Relaxed structures: LaIr2GeP

One point defect at a time was put into LaIr2GeP: P vacancy; P-on-Ir antisite (4-fold site); Ir vacancy (5-fold site). The perfect cell has 30 atoms. Its lattice was held, and the atoms relaxed.

LaIr2GeP (P4/nmm), relaxed in PBEsol:
{"group": "P4/nmm", "origin": 2, "cell": {"a": 4.134, "c": 10.118}, "sites": [["Ge", "2b", 0.25, 0.75, 0.5], ["Ir", "2a", 0.25, 0.75, 0], ["Ir", "2c", 0.25, 0.25, 0.3593], ["La", "2c", 0.25, 0.25, 0.7504], ["P", "2c", 0.25, 0.25, 0.132]]}

A neutral P vacancy in LaIr2GeP (P4/nmm), 30-atom cell, relaxed in r2SCAN:
{"group": "Cmm2", "cell": {"a": 5.907, "b": 17.72, "c": 10.117}, "sites": [["Ge", "4c", 0.25, 0.25, 0.5043], ["Ge", "8f", 0.2348, 0.414, 0.4971], ["Ir", "2a", 0, 0, 0.6032], ["Ir", "2b", 0, 0.5, 0.3502], ["Ir", "4c", 0.25, 0.25, 0.0016], ["Ir", "4e", 0, 0.1671, 0.3614], ["Ir", "4e", 0, 0.3319, 0.6495], ["Ir", "8f", 0.2464, 0.4136, 0.0067], ["La", "2a", 0, 0, 0.2499], ["La", "2b", 0, 0.5, 0.7545], ["La", "4e", 0, 0.1591, 0.7502], ["La", "4e", 0, 0.3316, 0.248], ["P", "2b", 0, 0.5, 0.1182], ["P", "4e", 0, 0.1657, 0.1289], ["P", "4e", 0, 0.3322, 0.8764]]}

A neutral P vacancy in LaIr2GeP (P4/nmm), 30-atom cell, relaxed in PBEsol:
{"group": "Cmm2", "cell": {"a": 5.846, "b": 17.537, "c": 10.118}, "sites": [["Ge", "4c", 0.25, 0.25, 0.5032], ["Ge", "8f", 0.2384, 0.4142, 0.4972], ["Ir", "2a", 0, 0, 0.612], ["Ir", "2b", 0, 0.5, 0.3507], ["Ir", "4c", 0.25, 0.25, 0.0013], ["Ir", "4e", 0, 0.167, 0.3583], ["Ir", "4e", 0, 0.3326, 0.6515], ["Ir", "8f", 0.2491, 0.0842, 0.0048], ["La", "2a", 0, 0, 0.2506], ["La", "2b", 0, 0.5, 0.7541], ["La", "4e", 0, 0.1609, 0.7513], ["La", "4e", 0, 0.3325, 0.2455], ["P", "2b", 0, 0.5, 0.1209], ["P", "4e", 0, 0.1658, 0.1286], ["P", "4e", 0, 0.3337, 0.878]]}

A neutral P-on-Ir antisite (4-fold site) in LaIr2GeP (P4/nmm), 30-atom cell, relaxed in r2SCAN:
30
Lattice="4.1766 4.1766 0 -8.3531 4.1766 0 0 0 10.1173" pbc="T T T"
Ir 1.891 1.914 0.005
Ir -2.036 2.162 0.013
Ir -4.171 4.113 0.007
Ir 0.05 4.183 0.041
P -0.166 0.578 0.063
P -4.189 6.162 1.24
P 0.02 6.233 1.365
P 0.022 2.38 1.539
La -6.331 4.153 2.451
La 2.186 4.2 2.499
La -2.129 4.204 2.577
Ir -4.203 6.259 3.564
Ir -4.199 2.108 3.689
Ir 0.017 2.075 3.769
Ge -2.115 2.092 5.071
Ge -4.229 4.215 5.066
Ge -0.005 4.195 5.068
Ge -6.227 6.232 5.076
Ge -2.135 6.287 5.054
Ge -4.171 8.29 5.069
Ir 2.08 4.139 6.447
Ir -2.125 4.21 6.431
Ir -6.285 4.157 6.507
La -0.057 2.014 7.562
La 0.02 6.241 7.57
La -4.211 6.314 7.752
P 1.899 4.082 8.716
P -2.085 4.159 8.749
P -6.12 4.08 8.79
Ir -2.02 6.148 10.113

A neutral P-on-Ir antisite (4-fold site) in LaIr2GeP (P4/nmm), 30-atom cell, relaxed in PBEsol:
30
Lattice="4.1335 4.1335 0 -8.2671 4.1335 0 0 0 10.1175" pbc="T T T"
P -0.118 0.482 0.032
Ir 1.887 1.929 0.01
Ir -2.009 2.087 0.01
Ir -4.12 4.074 0.009
Ir 0.024 4.13 0.028
Ir -2.011 6.104 0.002
P -4.155 6.136 1.227
P 0.017 6.171 1.362
P -0.001 2.346 1.528
La -6.259 4.12 2.45
La 2.147 4.158 2.495
La -2.113 4.16 2.564
Ir -4.159 6.203 3.544
Ir -4.159 2.084 3.67
Ir 0.016 2.05 3.754
Ge -2.094 2.069 5.076
Ge -0.009 4.149 5.073
Ge -4.182 4.172 5.062
Ge -6.161 6.172 5.075
Ge -2.114 6.223 5.054
Ge -4.128 8.209 5.072
Ir -6.218 4.119 6.523
Ir 2.064 4.098 6.469
Ir -2.107 4.166 6.454
La -0.047 2.004 7.574
La 0.015 6.179 7.584
La -4.164 6.25 7.75
P 1.897 4.067 8.739
P -6.075 4.047 8.8
P -2.059 4.111 8.758

A neutral Ir vacancy (5-fold site) in LaIr2GeP (P4/nmm), 30-atom cell, relaxed in r2SCAN:
{"group": "Cmm2", "cell": {"a": 5.907, "b": 17.72, "c": 10.117}, "sites": [["Ge", "4c", 0.25, 0.25, 0.5034], ["Ge", "8f", 0.2464, 0.079, 0.4991], ["Ir", "2b", 0, 0.5, 0.354], ["Ir", "4c", 0.25, 0.25, 0.9996], ["Ir", "4e", 0, 0.165, 0.3658], ["Ir", "4e", 0, 0.3392, 0.6361], ["Ir", "8f", 0.2471, 0.415, 0.9973], ["La", "2a", 0, 0, 0.2417], ["La", "2b", 0, 0.5, 0.7519], ["La", "4e", 0, 0.1658, 0.7449], ["La", "4e", 0, 0.3316, 0.2529], ["P", "2a", 0, 0, 0.8825], ["P", "2b", 0, 0.5, 0.1309], ["P", "4e", 0, 0.1681, 0.1371], ["P", "4e", 0, 0.3306, 0.8665]]}

A neutral Ir vacancy (5-fold site) in LaIr2GeP (P4/nmm), 30-atom cell, relaxed in PBEsol:
{"group": "Cmm2", "cell": {"a": 5.846, "b": 17.537, "c": 10.118}, "sites": [["Ge", "4c", 0.25, 0.25, 0.5032], ["Ge", "8f", 0.2422, 0.0785, 0.501], ["Ir", "2b", 0, 0.5, 0.3541], ["Ir", "4c", 0.25, 0.25, 0.9998], ["Ir", "4e", 0, 0.1655, 0.363], ["Ir", "4e", 0, 0.3394, 0.6375], ["Ir", "8f", 0.2481, 0.4155, 0.9976], ["La", "2a", 0, 0, 0.2415], ["La", "2b", 0, 0.5, 0.7532], ["La", "4e", 0, 0.1664, 0.7466], ["La", "4e", 0, 0.3322, 0.2519], ["P", "2a", 0, 0, 0.8776], ["P", "2b", 0, 0.5, 0.1306], ["P", "4e", 0, 0.1678, 0.1354], ["P", "4e", 0, 0.331, 0.8666]]}
